Relaxed structures: V2TiMoO8

Films of V2TiMoO8 were cut with (010) or (100) faces. Each has the bulk's composition, and bare surfaces. Indices refer to the conventional cell of the ordered crystal (Cmm2). On the tetragonal axes of the simpler crystal in which Ti and Mo aren't told apart, (010) is of the type {110} and (100) is of the type {110}. The in-plane lattice was held at the bulk's, and all atoms relaxed.

V2TiMoO8 (Cmm2), spin-polarized, relaxed in PBEsol:
{"group": "Cmm2", "cell": {"a": 6.492, "b": 6.584, "c": 5.72}, "sites": [["Mo", "2a", 0, 0, 0.9969], ["O", "4d", 0.2015, 0.5, 0.9886], ["O", "4d", 0.2036, 0.5, 0.4983], ["O", "4e", 0, 0.1972, 0.251], ["O", "4e", 0, 0.2092, 0.7465], ["Ti", "2b", 0, 0.5, 0.2644], ["V", "2a", 0, 0, 0.5201], ["V", "2b", 0, 0.5, 0.7498]]}

V2TiMoO8 (Cmm2), spin-polarized, relaxed in r2SCAN+rVV10:
{"group": "Cmm2", "cell": {"a": 6.48, "b": 6.541, "c": 5.828}, "sites": [["Mo", "2a", 0, 0, 0.9976], ["O", "4d", 0.2006, 0.5, 0.4969], ["O", "4d", 0.2008, 0.5, 0.9925], ["O", "4e", 0, 0.1967, 0.2475], ["O", "4e", 0, 0.2064, 0.75], ["Ti", "2b", 0, 0.5, 0.2651], ["V", "2a", 0, 0, 0.5137], ["V", "2b", 0, 0.5, 0.7497]]}

The (010) surface of V2TiMoO8 (Cmm2), 9.9 Å film, spin-polarized, relaxed in r2SCAN:
36
Lattice="5.8379 0 0 0 6.4948 0 0 0 22.3351" pbc="T T F"
O 1.495 3.247 6.638
O 4.397 3.247 6.65
O 2.94 1.248 7.728
O 5.836 1.24 7.679
Mo 0.029 3.247 7.656
O 2.94 5.247 7.728
O 5.836 5.255 7.679
V 2.934 3.247 7.897
V 1.487 0 7.981
Ti 4.336 0 8.064
O 1.421 3.247 9.161
O 4.408 3.247 9.172
O 1.471 0 9.745
O 4.336 0 9.87
Mo 0.034 0 11.168
V 2.771 0 11.168
O 0.037 1.888 11.168
O 2.924 1.946 11.168
V 1.443 3.247 11.168
Ti 4.261 3.247 11.168
O 2.924 4.549 11.168
O 0.037 4.607 11.168
O 4.336 0 12.465
O 1.471 0 12.59
O 1.421 3.247 13.174
O 4.408 3.247 13.163
Ti 4.336 0 14.271
V 1.487 0 14.354
V 2.934 3.247 14.439
O 2.94 1.248 14.608
O 2.94 5.247 14.608
O 5.836 1.24 14.656
Mo 0.029 3.247 14.68
O 5.836 5.255 14.656
O 1.495 3.247 15.697
O 4.397 3.247 15.686

The (010) surface of V2TiMoO8 (Cmm2), 9.9 Å film, spin-polarized, relaxed in PBEsol:
36
Lattice="5.7197 0 0 0 6.4917 0 0 0 22.3351" pbc="T T F"
O 4.255 3.246 6.534
O 1.432 3.246 6.619
Mo 5.646 3.246 7.6
O 0.018 1.253 7.689
O 2.89 1.278 7.712
O 0.018 5.239 7.689
O 2.89 5.214 7.712
V 1.467 0 7.939
V 2.794 3.246 7.941
Ti 4.259 0 8.094
O 4.336 3.246 9.142
O 1.467 3.246 9.187
O 1.46 0 9.717
O 4.256 0 9.889
Mo 0.102 0 11.168
V 2.671 0 11.168
O 0.058 1.921 11.168
O 2.874 1.916 11.168
V 1.426 3.246 11.168
Ti 4.212 3.246 11.168
O 0.058 4.57 11.168
O 2.874 4.575 11.168
O 4.256 0 12.446
O 1.46 0 12.618
O 1.467 3.246 13.148
O 4.336 3.246 13.193
Ti 4.259 0 14.242
V 1.467 0 14.396
V 2.794 3.246 14.394
O 0.018 1.253 14.646
O 2.89 1.278 14.623
O 0.018 5.239 14.646
O 2.89 5.214 14.623
Mo 5.646 3.246 14.735
O 1.432 3.246 15.716
O 4.255 3.246 15.801

The (010) surface of V2TiMoO8 (Cmm2), 9.9 Å film, spin-polarized, relaxed in r2SCAN+rVV10:
36
Lattice="5.83 0 0 0 6.4794 0 0 0 22.3351" pbc="T T F"
O 1.495 3.24 6.646
O 4.389 3.24 6.654
O 2.937 1.249 7.735
O 5.827 1.238 7.688
Mo 0.027 3.24 7.661
O 2.937 5.231 7.735
O 5.827 5.241 7.688
V 2.93 3.24 7.906
V 1.486 0 7.979
Ti 4.331 0 8.075
O 1.423 3.24 9.169
O 4.402 3.24 9.177
O 1.47 0 9.744
O 4.329 0 9.877
Mo 0.044 0 11.168
V 2.759 0 11.168
O 0.033 1.888 11.168
O 2.918 1.938 11.168
V 1.445 3.24 11.168
Ti 4.259 3.24 11.168
O 2.918 4.542 11.168
O 0.033 4.592 11.168
O 4.329 0 12.458
O 1.47 0 12.591
O 1.423 3.24 13.167
O 4.402 3.24 13.158
Ti 4.331 0 14.26
V 1.486 0 14.356
V 2.93 3.24 14.429
O 2.937 1.249 14.6
O 5.827 1.238 14.647
O 2.937 5.231 14.6
O 5.827 5.241 14.647
Mo 0.027 3.24 14.674
O 1.495 3.24 15.69
O 4.389 3.24 15.681

The (100) surface of V2TiMoO8 (Cmm2), 9.7 Å film, spin-polarized, relaxed in r2SCAN:
36
Lattice="6.5569 0 0 0 5.8379 0 0 0 22.1312" pbc="T T F"
O 0 0.017 6.575
O 0 2.863 6.564
O 2.028 4.408 7.549
O 4.529 4.408 7.549
V 0 1.354 7.558
O 2.022 1.442 7.569
O 4.535 1.442 7.569
Ti 0 4.217 7.716
V 3.278 2.915 7.878
Mo 3.278 0.008 8.005
O 0 2.957 9.103
O 0 0.088 9.151
O 3.278 2.948 9.686
O 3.278 0.02 9.775
Mo 0 0.066 11.066
O 1.37 1.508 11.066
O 5.187 1.508 11.066
V 3.278 1.568 11.066
V 0 2.896 11.066
Ti 3.278 4.243 11.066
O 1.354 4.424 11.066
O 5.203 4.424 11.066
O 3.278 0.02 12.356
O 3.278 2.948 12.445
O 0 0.088 12.98
O 0 2.957 13.028
Mo 3.278 0.008 14.126
V 3.278 2.915 14.253
Ti 0 4.217 14.415
V 0 1.354 14.573
O 2.022 1.442 14.562
O 4.535 1.442 14.562
O 2.028 4.408 14.582
O 4.529 4.408 14.582
O 0 0.017 15.556
O 0 2.863 15.567

The (100) surface of V2TiMoO8 (Cmm2), 9.7 Å film, spin-polarized, relaxed in PBEsol (doubtful):
36
Lattice="6.5836 0 0 0 5.7197 0 0 0 22.1312" pbc="T T F"
O 0 5.708 6.538
O 0 2.791 6.583
V 0 1.312 7.544
O 2.042 4.287 7.549
O 4.541 4.287 7.549
O 2 1.444 7.56
O 4.584 1.444 7.56
Ti 0 4.156 7.774
V 3.292 2.826 7.91
Mo 3.292 0.021 7.978
O 0 0.116 9.086
O 0 2.887 9.151
O 3.292 2.867 9.674
O 3.292 0.046 9.764
Mo 0 0.137 11.066
O 1.427 1.496 11.066
V 3.292 1.537 11.066
O 5.157 1.496 11.066
V 0 2.724 11.066
Ti 3.292 4.195 11.066
O 1.338 4.343 11.066
O 5.245 4.343 11.066
O 3.292 0.046 12.367
O 3.292 2.867 12.457
O 0 0.116 13.045
O 0 2.887 12.98
Mo 3.292 0.021 14.153
V 3.292 2.826 14.221
Ti 0 4.156 14.357
V 0 1.312 14.587
O 2 1.444 14.571
O 4.584 1.444 14.571
O 2.042 4.287 14.583
O 4.541 4.287 14.583
O 0 2.791 15.548
O 0 5.708 15.593

The (100) surface of V2TiMoO8 (Cmm2), 9.7 Å film, spin-polarized, relaxed in r2SCAN+rVV10 (doubtful):
36
Lattice="6.5394 0 0 0 5.83 0 0 0 22.1312" pbc="T T F"
O 0 0.025 6.567
O 0 2.867 6.553
V 0 1.372 7.556
O 2.028 1.43 7.588
O 4.511 1.43 7.588
O 2.041 4.397 7.569
O 4.498 4.397 7.569
Ti 0 4.229 7.727
V 3.27 2.906 7.896
Mo 3.27 0.007 7.996
O 0 0.066 9.109
O 0 2.945 9.068
O 3.27 2.938 9.688
O 3.27 0.022 9.785
Mo 0 0.08 11.066
O 1.346 1.523 11.066
V 3.27 1.548 11.066
O 5.194 1.523 11.066
V 0 2.889 11.066
Ti 3.27 4.255 11.066
O 1.328 4.413 11.066
O 5.212 4.413 11.066
O 3.27 0.022 12.346
O 3.27 2.938 12.443
O 0 0.066 13.022
O 0 2.945 13.063
Mo 3.27 0.007 14.135
V 3.27 2.906 14.235
Ti 0 4.229 14.404
O 2.028 1.43 14.543
O 4.511 1.43 14.543
V 0 1.372 14.575
O 2.041 4.397 14.562
O 4.498 4.397 14.562
O 0 0.025 15.564
O 0 2.867 15.578
